Relaxed structures: Cd2SeTe

In Cd2SeTe, every Cd atom was replaced by Zn, Hg or Pb. Each began in the structure of Cd2SeTe, and the atoms and the lattice relaxed within its symmetry.

Cd2SeTe (P3m1), relaxed in GAM (VASP):
{"group": "P3m1", "cell": {"a": 4.623, "c": 22.682}, "sites": [["Cd", "1a", 0, 0, 0.1715], ["Cd", "1a", 0, 0, 0.4858], ["Cd", "1a", 0, 0, 0.8385], ["Cd", "1c", "2/3", "1/3", 0.0146], ["Cd", "1c", "2/3", "1/3", 0.3286], ["Cd", "1c", "2/3", "1/3", 0.6621], ["Se", "1a", 0, 0, 0.2924], ["Se", "1c", "2/3", "1/3", 0.1354], ["Se", "1c", "2/3", "1/3", 0.4496], ["Te", "1a", 0, 0, 0.6148], ["Te", "1a", 0, 0, 0.9673], ["Te", "1c", "2/3", "1/3", 0.791]]}

Cd2SeTe (P3m1), relaxed in LDA (VASP):
{"group": "P3m1", "cell": {"a": 4.402, "c": 21.599}, "sites": [["Cd", "1a", 0, 0, 0.1716], ["Cd", "1a", 0, 0, 0.4848], ["Cd", "1a", 0, 0, 0.839], ["Cd", "1c", "2/3", "1/3", 0.0155], ["Cd", "1c", "2/3", "1/3", 0.328], ["Cd", "1c", "2/3", "1/3", 0.6623], ["Se", "1a", 0, 0, 0.293], ["Se", "1c", "2/3", "1/3", 0.1363], ["Se", "1c", "2/3", "1/3", 0.4494], ["Te", "1a", 0, 0, 0.614], ["Te", "1a", 0, 0, 0.9672], ["Te", "1c", "2/3", "1/3", 0.7906]]}

Cd2SeTe (P3m1), relaxed in r2SCAN+SOC (our DFT code):
{"group": "P3m1", "cell": {"a": 4.489, "c": 21.981}, "sites": [["Cd", "1a", 0, 0, 0.1718], ["Cd", "1a", 0, 0, 0.4843], ["Cd", "1a", 0, 0, 0.8389], ["Cd", "1c", "2/3", "1/3", 0.0158], ["Cd", "1c", "2/3", "1/3", 0.3279], ["Cd", "1c", "2/3", "1/3", 0.6619], ["Se", "1a", 0, 0, 0.293], ["Se", "1c", "2/3", "1/3", 0.1367], ["Se", "1c", "2/3", "1/3", 0.4492], ["Te", "1a", 0, 0, 0.6138], ["Te", "1a", 0, 0, 0.9677], ["Te", "1c", "2/3", "1/3", 0.7907]]}

Cd2SeTe (P3m1), relaxed in HISS+SOC (our DFT code):
{"group": "P3m1", "cell": {"a": 4.467, "c": 21.898}, "sites": [["Cd", "1a", 0, 0, 0.1717], ["Cd", "1a", 0, 0, 0.4848], ["Cd", "1a", 0, 0, 0.8387], ["Cd", "1c", "2/3", "1/3", 0.0154], ["Cd", "1c", "2/3", "1/3", 0.3282], ["Cd", "1c", "2/3", "1/3", 0.6621], ["Se", "1a", 0, 0, 0.2928], ["Se", "1c", "2/3", "1/3", 0.1363], ["Se", "1c", "2/3", "1/3", 0.4493], ["Te", "1a", 0, 0, 0.6141], ["Te", "1a", 0, 0, 0.9675], ["Te", "1c", "2/3", "1/3", 0.7908]]}

Cd2SeTe (P3m1), relaxed in HSE06 (VASP):
{"group": "P3m1", "cell": {"a": 4.495, "c": 22.017}, "sites": [["Cd", "1a", 0, 0, 0.1717], ["Cd", "1a", 0, 0, 0.485], ["Cd", "1a", 0, 0, 0.8387], ["Cd", "1c", "2/3", "1/3", 0.0152], ["Cd", "1c", "2/3", "1/3", 0.3282], ["Cd", "1c", "2/3", "1/3", 0.6621], ["Se", "1a", 0, 0, 0.2929], ["Se", "1c", "2/3", "1/3", 0.1362], ["Se", "1c", "2/3", "1/3", 0.4495], ["Te", "1a", 0, 0, 0.6143], ["Te", "1a", 0, 0, 0.9674], ["Te", "1c", "2/3", "1/3", 0.7908]]}

Zn2SeTe (P3m1), relaxed in GAM (VASP):
{"group": "P3m1", "cell": {"a": 4.295, "c": 21.128}, "sites": [["Se", "1a", 0, 0, 0.292], ["Se", "1c", "2/3", "1/3", 0.1344], ["Se", "1c", "2/3", "1/3", 0.4492], ["Te", "1a", 0, 0, 0.6155], ["Te", "1a", 0, 0, 0.967], ["Te", "1c", "2/3", "1/3", 0.7912], ["Zn", "1a", 0, 0, 0.1722], ["Zn", "1a", 0, 0, 0.4864], ["Zn", "1a", 0, 0, 0.8381], ["Zn", "1c", "2/3", "1/3", 0.0142], ["Zn", "1c", "2/3", "1/3", 0.3293], ["Zn", "1c", "2/3", "1/3", 0.6624]]}

Zn2SeTe (P3m1), relaxed in LDA (VASP):
{"group": "P3m1", "cell": {"a": 4.093, "c": 20.175}, "sites": [["Se", "1a", 0, 0, 0.2922], ["Se", "1c", "2/3", "1/3", 0.1353], ["Se", "1c", "2/3", "1/3", 0.449], ["Te", "1a", 0, 0, 0.6145], ["Te", "1a", 0, 0, 0.9671], ["Te", "1c", "2/3", "1/3", 0.7909], ["Zn", "1a", 0, 0, 0.1717], ["Zn", "1a", 0, 0, 0.4854], ["Zn", "1a", 0, 0, 0.8389], ["Zn", "1c", "2/3", "1/3", 0.0154], ["Zn", "1c", "2/3", "1/3", 0.3286], ["Zn", "1c", "2/3", "1/3", 0.6626]]}

Zn2SeTe (P3m1), relaxed in r2SCAN+SOC (our DFT code):
{"group": "P3m1", "cell": {"a": 4.163, "c": 20.5}, "sites": [["Se", "1a", 0, 0, 0.2921], ["Se", "1c", "2/3", "1/3", 0.1353], ["Se", "1c", "2/3", "1/3", 0.4488], ["Te", "1a", 0, 0, 0.6145], ["Te", "1a", 0, 0, 0.9674], ["Te", "1c", "2/3", "1/3", 0.791], ["Zn", "1a", 0, 0, 0.1719], ["Zn", "1a", 0, 0, 0.4852], ["Zn", "1a", 0, 0, 0.8389], ["Zn", "1c", "2/3", "1/3", 0.0156], ["Zn", "1c", "2/3", "1/3", 0.3285], ["Zn", "1c", "2/3", "1/3", 0.6625]]}

Zn2SeTe (P3m1), relaxed in HISS+SOC (our DFT code):
{"group": "P3m1", "cell": {"a": 4.16, "c": 20.484}, "sites": [["Se", "1a", 0, 0, 0.2921], ["Se", "1c", "2/3", "1/3", 0.1353], ["Se", "1c", "2/3", "1/3", 0.4489], ["Te", "1a", 0, 0, 0.6146], ["Te", "1a", 0, 0, 0.9674], ["Te", "1c", "2/3", "1/3", 0.791], ["Zn", "1a", 0, 0, 0.1719], ["Zn", "1a", 0, 0, 0.4852], ["Zn", "1a", 0, 0, 0.8388], ["Zn", "1c", "2/3", "1/3", 0.0155], ["Zn", "1c", "2/3", "1/3", 0.3286], ["Zn", "1c", "2/3", "1/3", 0.6624]]}

Hg2SeTe (P3m1), relaxed in LDA (VASP):
{"group": "P3m1", "cell": {"a": 4.432, "c": 21.765}, "sites": [["Hg", "1a", 0, 0, 0.1708], ["Hg", "1a", 0, 0, 0.4859], ["Hg", "1a", 0, 0, 0.8391], ["Hg", "1c", "2/3", "1/3", 0.0144], ["Hg", "1c", "2/3", "1/3", 0.3278], ["Hg", "1c", "2/3", "1/3", 0.663], ["Se", "1a", 0, 0, 0.2927], ["Se", "1c", "2/3", "1/3", 0.1353], ["Se", "1c", "2/3", "1/3", 0.45], ["Te", "1a", 0, 0, 0.6151], ["Te", "1a", 0, 0, 0.9666], ["Te", "1c", "2/3", "1/3", 0.7909]]}

Hg2SeTe (P3m1), relaxed in r2SCAN+SOC (our DFT code):
{"group": "P3m1", "cell": {"a": 4.491, "c": 22.094}, "sites": [["Hg", "1a", 0, 0, 0.1711], ["Hg", "1a", 0, 0, 0.4859], ["Hg", "1a", 0, 0, 0.8393], ["Hg", "1c", "2/3", "1/3", 0.0145], ["Hg", "1c", "2/3", "1/3", 0.3281], ["Hg", "1c", "2/3", "1/3", 0.6631], ["Se", "1a", 0, 0, 0.2924], ["Se", "1c", "2/3", "1/3", 0.135], ["Se", "1c", "2/3", "1/3", 0.4498], ["Te", "1a", 0, 0, 0.6151], ["Te", "1a", 0, 0, 0.9666], ["Te", "1c", "2/3", "1/3", 0.7908]]}

Hg2SeTe (P3m1), relaxed in HISS+SOC (our DFT code):
{"group": "P3m1", "cell": {"a": 4.455, "c": 21.902}, "sites": [["Hg", "1a", 0, 0, 0.1709], ["Hg", "1a", 0, 0, 0.4865], ["Hg", "1a", 0, 0, 0.8389], ["Hg", "1c", "2/3", "1/3", 0.0138], ["Hg", "1c", "2/3", "1/3", 0.3284], ["Hg", "1c", "2/3", "1/3", 0.6631], ["Se", "1a", 0, 0, 0.2924], ["Se", "1c", "2/3", "1/3", 0.1345], ["Se", "1c", "2/3", "1/3", 0.4502], ["Te", "1a", 0, 0, 0.6156], ["Te", "1a", 0, 0, 0.9664], ["Te", "1c", "2/3", "1/3", 0.791]]}

Pb2SeTe (P-6m2), unstable to distortion according to a learned potential, relaxed in r2SCAN (our DFT code):
{"group": "P-6m2", "cell": {"a": 5.386, "c": 18.91}, "sites": [["Pb", "1b", 0, 0, 0.5], ["Pb", "1e", "2/3", "1/3", 0], ["Pb", "2g", 0, 0, 0.1593], ["Pb", "2i", "2/3", "1/3", 0.3251], ["Se", "1a", 0, 0, 0], ["Se", "2i", "2/3", "1/3", 0.1617], ["Te", "1f", "2/3", "1/3", 0.5], ["Te", "2g", 0, 0, 0.3294]]}

Pb2SeTe (P-6m2), unstable to distortion according to a learned potential, relaxed in PBEsol (our DFT code):
{"group": "P-6m2", "cell": {"a": 5.329, "c": 18.667}, "sites": [["Pb", "1b", 0, 0, 0.5], ["Pb", "1e", "2/3", "1/3", 0], ["Pb", "2g", 0, 0, 0.1596], ["Pb", "2i", "2/3", "1/3", 0.3254], ["Se", "1a", 0, 0, 0], ["Se", "2i", "2/3", "1/3", 0.1621], ["Te", "1f", "2/3", "1/3", 0.5], ["Te", "2g", 0, 0, 0.3297]]}

Pb2SeTe (P-6m2), unstable to distortion according to a learned potential, relaxed in LDA (VASP):
{"group": "P-6m2", "cell": {"a": 5.277, "c": 18.514}, "sites": [["Pb", "1b", 0, 0, 0.5], ["Pb", "1e", "2/3", "1/3", 0], ["Pb", "2g", 0, 0, 0.1596], ["Pb", "2i", "2/3", "1/3", 0.3254], ["Se", "1a", 0, 0, 0], ["Se", "2i", "2/3", "1/3", 0.1621], ["Te", "1f", "2/3", "1/3", 0.5], ["Te", "2g", 0, 0, 0.3298]]}

Pb2SeTe (P-6m2), unstable to distortion according to a learned potential, relaxed in r2SCAN+SOC (our DFT code):
{"group": "P-6m2", "cell": {"a": 5.379, "c": 18.895}, "sites": [["Pb", "1b", 0, 0, 0.5], ["Pb", "1e", "2/3", "1/3", 0], ["Pb", "2g", 0, 0, 0.1591], ["Pb", "2i", "2/3", "1/3", 0.3247], ["Se", "1a", 0, 0, 0], ["Se", "2i", "2/3", "1/3", 0.1616], ["Te", "1f", "2/3", "1/3", 0.5], ["Te", "2g", 0, 0, 0.3292]]}

Pb2SeTe (P-6m2), unstable to distortion according to a learned potential, relaxed in HISS+SOC (our DFT code):
{"group": "P-6m2", "cell": {"a": 5.331, "c": 18.99}, "sites": [["Pb", "1b", 0, 0, 0.5], ["Pb", "1e", "2/3", "1/3", 0], ["Pb", "2g", 0, 0, 0.1589], ["Pb", "2i", "2/3", "1/3", 0.3244], ["Se", "1a", 0, 0, 0], ["Se", "2i", "2/3", "1/3", 0.1613], ["Te", "1f", "2/3", "1/3", 0.5], ["Te", "2g", 0, 0, 0.3289]]}

Pb2SeTe (P-6m2), unstable to distortion according to a learned potential, relaxed in HSE06 (VASP):
{"group": "P-6m2", "cell": {"a": 5.362, "c": 19.06}, "sites": [["Pb", "1b", 0, 0, 0.5], ["Pb", "1e", "2/3", "1/3", 0], ["Pb", "2g", 0, 0, 0.1592], ["Pb", "2i", "2/3", "1/3", 0.3251], ["Se", "1a", 0, 0, 0], ["Se", "2i", "2/3", "1/3", 0.1616], ["Te", "1f", "2/3", "1/3", 0.5], ["Te", "2g", 0, 0, 0.3293]]}

Hg2SeTe (P3m1), held on the lattice of Cd2SeTe, relaxed in LDA (VASP):
{"group": "P3m1", "cell": {"a": 4.402, "c": 21.599}, "sites": [["Hg", "1a", 0, 0, 0.1709], ["Hg", "1a", 0, 0, 0.4854], ["Hg", "1a", 0, 0, 0.8393], ["Hg", "1c", "2/3", "1/3", 0.0149], ["Hg", "1c", "2/3", "1/3", 0.3274], ["Hg", "1c", "2/3", "1/3", 0.6629], ["Se", "1a", 0, 0, 0.293], ["Se", "1c", "2/3", "1/3", 0.1358], ["Se", "1c", "2/3", "1/3", 0.4499], ["Te", "1a", 0, 0, 0.6147], ["Te", "1a", 0, 0, 0.9668], ["Te", "1c", "2/3", "1/3", 0.7907]]}

Hg2SeTe (P3m1), held on the lattice of Cd2SeTe, relaxed in r2SCAN+SOC (our DFT code):
{"group": "P3m1", "cell": {"a": 4.489, "c": 21.981}, "sites": [["Hg", "1a", 0, 0, 0.1709], ["Hg", "1a", 0, 0, 0.4857], ["Hg", "1a", 0, 0, 0.8391], ["Hg", "1c", "2/3", "1/3", 0.0145], ["Hg", "1c", "2/3", "1/3", 0.3279], ["Hg", "1c", "2/3", "1/3", 0.6629], ["Se", "1a", 0, 0, 0.2927], ["Se", "1c", "2/3", "1/3", 0.1353], ["Se", "1c", "2/3", "1/3", 0.45], ["Te", "1a", 0, 0, 0.6151], ["Te", "1a", 0, 0, 0.9668], ["Te", "1c", "2/3", "1/3", 0.791]]}

Hg2SeTe (P3m1), held on the lattice of Cd2SeTe, relaxed in HISS+SOC (our DFT code):
{"group": "P3m1", "cell": {"a": 4.467, "c": 21.898}, "sites": [["Hg", "1a", 0, 0, 0.1709], ["Hg", "1a", 0, 0, 0.4865], ["Hg", "1a", 0, 0, 0.8388], ["Hg", "1c", "2/3", "1/3", 0.0136], ["Hg", "1c", "2/3", "1/3", 0.3283], ["Hg", "1c", "2/3", "1/3", 0.663], ["Se", "1a", 0, 0, 0.2925], ["Se", "1c", "2/3", "1/3", 0.1345], ["Se", "1c", "2/3", "1/3", 0.4503], ["Te", "1a", 0, 0, 0.6158], ["Te", "1a", 0, 0, 0.9665], ["Te", "1c", "2/3", "1/3", 0.7911]]}

Hg2SeTe (P3m1), held on the lattice of Cd2SeTe, relaxed in HSE06 (VASP):
{"group": "P3m1", "cell": {"a": 4.495, "c": 22.017}, "sites": [["Hg", "1a", 0, 0, 0.1708], ["Hg", "1a", 0, 0, 0.4866], ["Hg", "1a", 0, 0, 0.8387], ["Hg", "1c", "2/3", "1/3", 0.0135], ["Hg", "1c", "2/3", "1/3", 0.3283], ["Hg", "1c", "2/3", "1/3", 0.663], ["Se", "1a", 0, 0, 0.2926], ["Se", "1c", "2/3", "1/3", 0.1347], ["Se", "1c", "2/3", "1/3", 0.4503], ["Te", "1a", 0, 0, 0.6157], ["Te", "1a", 0, 0, 0.9664], ["Te", "1c", "2/3", "1/3", 0.7911]]}
